Relaxed structures: SiH

In SiH, every Si atom was replaced by C or Ge. Each began in the structure of SiH, and the atoms and the lattice relaxed within its symmetry.

GeH (P-3m1), relaxed in LDA (GPAW):
{"group": "P-3m1", "cell": {"a": 3.994, "c": 4.596}, "sites": [["Ge", "2d", "1/3", "2/3", 0.078], ["H", "2d", "1/3", "2/3", 0.4169]]}

GeH (P-3m1), held on the lattice of SiH, relaxed in rev-vdW-DF2 (VASP):
{"group": "P-3m1", "cell": {"a": 3.883, "c": 4.947}, "sites": [["Ge", "2d", "1/3", "2/3", 0.0806], ["H", "2d", "1/3", "2/3", 0.3925]]}
